Relaxed structures: Ag2ZnSiS4

In Ag2ZnSiS4, one Zn atom in 4 was replaced by Cd or In. All runs used one cell of 32 atoms, in which the atoms and the lattice relaxed.

Ag2ZnSiS4 (Pc), relaxed in r2SCAN+D4:
{"group": "Pc", "cell": {"a": 6.404, "b": 6.518, "c": 10.115, "beta": 128.81}, "sites": [["Ag", "2a", 0.7672, 0.3198, 0.2525], ["Ag", "2a", 0.9994, 0.1544, 0.9994], ["S", "2a", 0.1827, 0.3404, 0.2801], ["S", "2a", 0.3871, 0.1274, 0.9927], ["S", "2a", 0.5907, 0.3164, 0.7269], ["S", "2a", 0.8473, 0.1992, 0.5181], ["Si", "2a", 0.5021, 0.1837, 0.5047], ["Zn", "2a", 0.2581, 0.314, 0.7577]]}

Ag2ZnSiS4 (Pc), relaxed in PBE0-1/3:
{"group": "Pc", "cell": {"a": 6.428, "b": 6.587, "c": 10.198, "beta": 128.71}, "sites": [["Ag", "2a", 0.0014, 0.1526, 0.0018], ["Ag", "2a", 0.7616, 0.3212, 0.2508], ["S", "2a", 0.1861, 0.3407, 0.2834], ["S", "2a", 0.3882, 0.1233, 0.9913], ["S", "2a", 0.5911, 0.3136, 0.7251], ["S", "2a", 0.8459, 0.2002, 0.5178], ["Si", "2a", 0.5023, 0.1844, 0.5044], ["Zn", "2a", 0.2582, 0.3139, 0.7576]]}

Cd substituting for Zn in Ag2ZnSiS4 (Pc), 1 in 4, relaxed in HSE06:
32
Lattice="-6.4834 -6.6643 0.0167 6.4776 -6.6586 0.0051 -6.4256 -0.0156 7.9777" pbc="T T T"
Si -3.272 -7.844 0.047
Ag 0.027 -12.347 0.075
S -1.14 -8.023 0.143
Si 3.207 -7.926 0.089
S 2.491 -5.923 0.06
S -1.132 -1.327 0.164
S 2.364 -8.825 1.828
S -4.106 -8.741 1.797
Ag -3.162 -11.133 2.014
Ag -3.095 -4.519 2.04
Zn 0 -8.76 2.067
Zn 0.021 -2.099 2.057
S -0.651 -11.049 2.259
S -0.584 -4.393 2.271
S -7.163 -7.494 3.922
S -0.633 -7.459 3.922
Ag -3.223 -1.005 3.942
Ag -3.196 -7.725 4.026
Si -6.501 -5.459 4
S -4.38 -5.433 4.041
Si 0.071 -5.433 4.027
S -4.283 -12.001 4.13
S -7.304 -4.587 5.781
S -0.665 -4.56 5.814
Ag -6.339 -8.753 5.978
Ag -6.438 -2.151 5.993
Zn -3.195 -11.244 6.063
Cd -3.179 -4.563 6.074
S -3.894 -2.138 6.226
S -3.818 -8.951 6.274
S -10.313 -5.815 7.953
Ag -6.493 -5.708 7.985

Cd substituting for Zn in Ag2ZnSiS4 (Pc), 1 in 4, relaxed in PBEsol:
32
Lattice="-6.4097 -6.5788 0.0231 6.4069 -6.576 0.009 -6.3556 -0.0206 7.797" pbc="T T T"
Si -3.241 -7.735 0.049
Ag 0.039 -12.199 0.074
S -1.101 -7.911 0.128
Si 3.17 -7.811 0.093
S 2.428 -5.812 0.095
S -1.09 -1.281 0.145
S -4.062 -8.661 1.8
S 2.335 -8.735 1.832
Ag -3.103 -10.974 1.987
Zn 0.002 -8.658 2.031
Ag -3.048 -4.439 2.016
Zn 0.023 -2.086 2.011
S -0.655 -10.915 2.167
S -0.598 -4.347 2.169
Ag -3.179 -0.985 3.845
Ag -3.151 -7.636 3.929
S -7.112 -7.441 3.863
S -0.66 -7.406 3.865
Si -6.431 -5.404 3.916
S -4.303 -5.401 3.934
Si 0.065 -5.378 3.939
S -4.208 -11.868 4.029
S -7.224 -4.508 5.701
S -0.645 -4.473 5.731
Zn -3.156 -11.099 5.939
Ag -6.244 -8.648 5.856
Cd -3.134 -4.502 5.945
Ag -6.355 -2.146 5.867
S -3.878 -2.106 6.029
S -3.788 -8.838 6.085
S -10.228 -5.709 7.805
Ag -6.421 -5.656 7.799

Cd substituting for Zn in Ag2ZnSiS4 (Pc), 1 in 4, relaxed in r2SCAN:
32
Lattice="-6.4732 -6.6197 0.02 6.4658 -6.6125 0.0166 -6.4097 -0.0253 7.9273" pbc="T T T"
Ag 0.032 -12.261 0.083
Si 3.196 -7.872 0.104
Si -3.272 -7.784 0.051
S 2.469 -5.873 0.084
S -1.14 -7.975 0.153
S -1.13 -1.316 0.17
S 2.341 -8.787 1.831
S -4.115 -8.686 1.797
Ag -3.143 -11.051 2.019
Zn 0.021 -2.086 2.045
Zn -0.003 -8.703 2.064
Ag -3.059 -4.499 2.055
S -0.653 -10.973 2.246
S -0.573 -4.364 2.25
S -7.164 -7.463 3.902
S -0.638 -7.424 3.909
Ag -3.217 -1.026 3.903
Ag -3.182 -7.699 4.003
Si -6.492 -5.429 3.979
S -4.372 -5.414 4.02
Si 0.08 -5.399 4.014
S -4.263 -11.93 4.118
S -7.302 -4.552 5.757
S -0.653 -4.517 5.798
Zn -3.188 -11.176 6.038
Ag -6.304 -8.669 5.951
Cd -3.161 -4.545 6.047
Ag -6.416 -2.134 5.96
S -3.807 -8.901 6.23
S -3.892 -2.125 6.172
S -10.294 -5.763 7.914
Ag -6.485 -5.676 7.924

Cd substituting for Zn in Ag2ZnSiS4 (Pc), 1 in 4, relaxed in r2SCAN+D4:
32
Lattice="-6.4502 -6.5866 0.0203 6.4423 -6.5789 0.0209 -6.3842 -0.0282 7.8842" pbc="T T T"
Ag 0.031 -12.195 0.086
Si 3.183 -7.832 0.108
Si -3.262 -7.744 0.052
S 2.451 -5.84 0.09
S -1.135 -7.938 0.153
S -1.125 -1.306 0.168
S 2.33 -8.751 1.828
S -4.103 -8.647 1.793
Ag -3.127 -10.996 2.009
Zn 0.023 -2.074 2.035
Zn -0.003 -8.658 2.056
Ag -3.039 -4.48 2.051
S -0.651 -10.917 2.234
S -0.569 -4.342 2.234
S -7.145 -7.431 3.884
S -0.64 -7.39 3.894
Ag -3.207 -1.031 3.88
Ag -3.169 -7.669 3.981
Si -6.469 -5.403 3.959
S -4.353 -5.392 3.999
Si 0.082 -5.373 3.996
S -4.243 -11.873 4.097
S -7.276 -4.526 5.733
S -0.646 -4.487 5.776
Ag -6.272 -8.618 5.919
Ag -6.388 -2.123 5.928
Zn -3.174 -11.124 6.01
Cd -3.143 -4.527 6.018
S -3.879 -2.118 6.133
S -3.792 -8.859 6.193
S -10.259 -5.731 7.875
Ag -6.465 -5.648 7.881

Cd substituting for Zn in Ag2ZnSiS4 (Pc), 1 in 4, relaxed in PBE0-1/3:
32
Lattice="-6.4704 -6.6484 0.0162 6.4638 -6.6419 0.0052 -6.4119 -0.0158 7.9742" pbc="T T T"
Si -3.265 -7.826 0.047
Ag -0.071 -5.671 0.013
Ag 0.025 -12.311 0.079
S -1.14 -8.006 0.145
Si 3.2 -7.908 0.089
S 2.489 -5.912 0.054
S -1.132 -1.327 0.166
S 2.357 -8.802 1.821
S -4.1 -8.716 1.791
Ag -3.159 -11.11 2.01
Ag -3.091 -4.514 2.039
Zn 0.001 -8.737 2.064
Zn 0.022 -2.091 2.055
S -0.649 -11.019 2.265
S -0.58 -4.379 2.278
S -7.146 -7.473 3.914
S -0.628 -7.437 3.914
Ag -3.219 -1.01 3.944
Ag -3.19 -7.712 4.027
Si -6.487 -5.445 3.998
S -4.373 -5.417 4.044
Si 0.073 -5.418 4.026
S -4.276 -11.969 4.131
S -7.29 -4.579 5.773
S -0.666 -4.552 5.808
Ag -6.33 -8.728 5.973
Ag -6.426 -2.142 5.987
Zn -3.188 -11.217 6.059
Cd -3.171 -4.554 6.071
S -3.883 -2.136 6.23
S -3.809 -8.931 6.277
S -10.287 -5.804 7.944

In substituting for Zn in Ag2ZnSiS4 (Pc), 1 in 4, spin-polarized, relaxed in HSE06:
32
Lattice="-6.472 -6.7324 0.1088 6.5077 -6.7672 -0.0446 -6.5202 -0.0206 7.9887" pbc="T T T"
Ag 0.079 -12.512 0.102
S -1.158 -8.171 0.133
Si 3.201 -8.132 0.101
Si -3.284 -7.887 0.084
S 2.371 -6.186 0.132
S -3.845 -5.83 0.075
S -1.162 -1.314 0.187
S 2.387 -9.077 1.829
S -4.094 -8.836 1.827
Ag -3.125 -11.239 1.952
Zn 0.024 -2.131 2.032
Zn 0.024 -8.906 2.053
Ag -3.096 -4.647 2.232
S -0.579 -4.439 2.235
S -0.606 -11.212 2.282
S -0.637 -7.542 3.848
Si 0.117 -5.529 3.946
Ag -3.212 -1.001 3.883
S -7.145 -7.556 3.983
S -4.225 -12.171 4.098
Ag -3.211 -7.764 4.064
Si -6.51 -5.51 4.088
S -4.379 -5.463 4.258
S -0.621 -4.667 5.734
S -7.37 -4.63 5.839
Ag -6.391 -8.909 6.007
Ag -6.63 -2.156 6.003
Zn -3.244 -11.421 6.077
S -4.078 -2.006 6.154
S -3.862 -9.125 6.262
In -3.186 -4.474 6.384
Ag -6.682 -5.823 8.016

In substituting for Zn in Ag2ZnSiS4 (Pc), 1 in 4, spin-polarized, relaxed in PBEsol:
32
Lattice="-6.3887 -6.6547 0.1002 6.4323 -6.6973 -0.0458 -6.4384 -0.0116 7.7791" pbc="T T T"
Ag -0.199 -5.74 0.031
Ag 0.092 -12.388 0.098
S -1.11 -8.073 0.1
Si 3.164 -8.058 0.089
Si -3.245 -7.787 0.071
S 2.263 -6.139 0.149
S -3.827 -5.731 0.088
S -1.117 -1.269 0.157
Ag -3.06 -11.098 1.778
S 2.371 -9.023 1.825
S -4.036 -8.765 1.82
Zn 0.039 -8.82 1.996
Zn 0.025 -2.117 1.979
S -0.615 -4.384 2.128
S -0.604 -11.089 2.171
Ag -3.068 -4.622 2.218
S -0.654 -7.492 3.766
Si 0.122 -5.479 3.828
Ag -3.167 -0.958 3.764
S -4.127 -12.027 3.917
Ag -3.159 -7.621 3.914
S -7.079 -7.499 3.897
Si -6.417 -5.452 3.988
S -4.285 -5.4 4.209
S -0.586 -4.587 5.627
S -7.288 -4.54 5.728
Ag -6.274 -8.818 5.841
Ag -6.517 -2.154 5.849
Zn -3.203 -11.284 5.894
S -4.041 -1.973 5.929
S -3.808 -9.016 6.016
In -3.093 -4.372 6.347

In substituting for Zn in Ag2ZnSiS4 (Pc), 1 in 4, spin-polarized, relaxed in r2SCAN:
32
Lattice="-6.452 -6.7064 0.116 6.4825 -6.7362 -0.0484 -6.505 -0.0253 7.9295" pbc="T T T"
Ag -0.205 -5.761 0.032
Ag 0.075 -12.451 0.109
S -1.153 -8.14 0.131
Si 3.179 -8.116 0.098
Si -3.28 -7.849 0.082
S 2.307 -6.191 0.14
S -1.158 -1.296 0.187
S 2.369 -9.08 1.819
S -4.093 -8.798 1.828
Ag -3.112 -11.188 1.878
Zn 0.028 -8.877 2.032
Zn 0.024 -2.113 2.015
S -0.586 -4.4 2.204
S -0.609 -11.16 2.263
Ag -3.079 -4.676 2.261
S -0.641 -7.516 3.804
Ag -3.199 -1.011 3.835
Si 0.119 -5.503 3.905
S -4.201 -12.121 4.047
Ag -3.195 -7.721 4.03
S -7.127 -7.532 3.963
Si -6.485 -5.486 4.076
S -4.356 -5.435 4.281
S -0.624 -4.642 5.694
S -7.364 -4.595 5.814
Zn -3.243 -11.379 6.021
Ag -6.364 -8.87 5.968
Ag -6.613 -2.138 5.957
S -4.076 -2.004 6.082
S -3.855 -9.102 6.188
In -3.158 -4.445 6.422
S -10.343 -5.816 8.007

In substituting for Zn in Ag2ZnSiS4 (Pc), 1 in 4, spin-polarized, relaxed in r2SCAN+D4:
32
Lattice="-6.4245 -6.6755 0.1189 6.4557 -6.706 -0.0531 -6.4829 -0.024 7.8885" pbc="T T T"
Ag -0.223 -5.73 0.036
Ag 0.08 -12.39 0.109
S -1.146 -8.107 0.124
Si 3.164 -8.083 0.09
S 2.276 -6.17 0.139
S -3.822 -5.758 0.082
S -1.152 -1.282 0.182
S 2.361 -9.058 1.803
S -4.077 -8.758 1.825
Ag -3.094 -11.135 1.852
Zn 0.033 -8.839 2.015
Zn 0.024 -2.097 2.003
S -0.604 -11.109 2.248
S -0.588 -4.372 2.185
Ag -3.064 -4.675 2.268
S -0.642 -7.484 3.775
Ag -3.188 -1.016 3.809
S -7.101 -7.497 3.947
Si 0.119 -5.478 3.877
S -4.178 -12.068 4.015
Ag -3.182 -7.675 4.004
Si -6.455 -5.458 4.064
S -4.333 -5.402 4.287
S -0.628 -4.622 5.663
S -7.34 -4.564 5.791
Ag -6.338 -8.833 5.935
Ag -6.591 -2.122 5.923
Zn -3.234 -11.328 5.985
S -4.067 -1.998 6.041
S -3.841 -9.061 6.138
In -3.138 -4.415 6.423
Si -9.751 -7.836 7.969

In substituting for Zn in Ag2ZnSiS4 (Pc), 1 in 4, spin-polarized, relaxed in PBE0-1/3:
32
Lattice="-6.4532 -6.7209 0.1152 6.4899 -6.7567 -0.0464 -6.5069 -0.0228 7.9832" pbc="T T T"
Ag -0.167 -5.79 0.034
Ag 0.078 -12.484 0.109
S -1.156 -8.162 0.138
Si 3.192 -8.124 0.099
Si -3.274 -7.876 0.086
S 2.364 -6.186 0.125
S -3.828 -5.825 0.078
S -1.161 -1.312 0.189
S 2.38 -9.067 1.819
S -4.083 -8.82 1.822
Ag -3.117 -11.228 1.955
Zn 0.026 -2.126 2.028
Zn 0.025 -8.892 2.051
Ag -3.091 -4.648 2.241
S -0.575 -4.427 2.237
S -0.597 -11.192 2.294
S -0.636 -7.525 3.836
Si 0.112 -5.519 3.94
Ag -3.202 -1.002 3.871
S -7.116 -7.537 3.98
S -4.219 -12.151 4.103
Ag -3.21 -7.758 4.071
Si -6.488 -5.497 4.095
S -4.363 -5.447 4.276
S -0.633 -4.666 5.721
S -7.353 -4.625 5.837
Ag -6.383 -8.897 6.005
Ag -6.621 -2.148 5.994
Zn -3.239 -11.408 6.078
S -4.068 -2.003 6.146
S -3.854 -9.121 6.263
In -3.182 -4.46 6.394
